Relaxed structures: Ti3NbN4

A uniaxial stress strained Ti3NbN4 along [110]. Positive strain is tensile. Indices refer to the conventional cell of the ordered crystal (P4/mmm). On the cubic axes of the simpler crystal in which Ti and Nb aren't told apart, [110] is of the type <100>. The atoms and the rest of the lattice relaxed, so that the only stress is the imposed one.

Ti3NbN4 (P4/mmm), relaxed in r2SCAN (VASP):
{"group": "P4/mmm", "cell": {"a": 3.044, "c": 8.595}, "sites": [["N", "1a", 0, 0, 0], ["N", "1b", 0, 0, 0.5], ["N", "2h", 0.5, 0.5, 0.2565], ["Nb", "1c", 0.5, 0.5, 0], ["Ti", "1d", 0.5, 0.5, 0.5], ["Ti", "2g", 0, 0, 0.2551]]}

Ti3NbN4 (P4/mmm), -1.2% uniaxial strain along [110], relaxed in PBE (VASP):
{"group": "Cmmm", "cell": {"a": 4.249, "b": 4.31, "c": 8.61}, "sites": [["N", "2a", 0, 0, 0], ["N", "2d", 0, 0, 0.5], ["N", "4l", 0, 0.5, 0.255], ["Nb", "2b", 0, 0.5, 0], ["Ti", "2c", 0, 0.5, 0.5], ["Ti", "4k", 0, 0, 0.255]]}

Ti3NbN4 (P4/mmm), +1.2% uniaxial strain along [110], relaxed in PBE (VASP):
{"group": "Cmmm", "cell": {"a": 4.292, "b": 4.352, "c": 8.574}, "sites": [["N", "2a", 0, 0, 0], ["N", "2d", 0, 0, 0.5], ["N", "4l", 0, 0.5, 0.2551], ["Nb", "2b", 0, 0.5, 0], ["Ti", "2c", 0, 0.5, 0.5], ["Ti", "4k", 0, 0, 0.2548]]}

Ti3NbN4 (P4/mmm), +2.4% uniaxial strain along [110], relaxed in PBE (VASP):
{"group": "Cmmm", "cell": {"a": 4.285, "b": 4.404, "c": 8.556}, "sites": [["N", "2a", 0, 0, 0], ["N", "2d", 0, 0, 0.5], ["N", "4l", 0, 0.5, 0.2552], ["Nb", "2b", 0, 0.5, 0], ["Ti", "2c", 0, 0.5, 0.5], ["Ti", "4k", 0, 0, 0.2547]]}

Ti3NbN4 (P4/mmm), +2.4% uniaxial strain along [110], relaxed in r2SCAN (VASP):
{"group": "Cmmm", "cell": {"a": 4.288, "b": 4.408, "c": 8.558}, "sites": [["N", "2a", 0, 0, 0], ["N", "2d", 0, 0, 0.5], ["N", "4l", 0, 0.5, 0.2566], ["Nb", "2b", 0, 0.5, 0], ["Ti", "2c", 0, 0.5, 0.5], ["Ti", "4k", 0, 0, 0.2547]]}

Ti3NbN4 (P4/mmm), +2.4% uniaxial strain along [110], other dimensions held, relaxed in PBE (VASP):
{"group": "Cmmm", "cell": {"a": 4.3, "b": 4.404, "c": 8.592}, "sites": [["N", "2a", 0, 0, 0], ["N", "2d", 0, 0, 0.5], ["N", "4l", 0, 0.5, 0.2551], ["Nb", "2b", 0, 0.5, 0], ["Ti", "2c", 0, 0.5, 0.5], ["Ti", "4k", 0, 0, 0.2548]]}
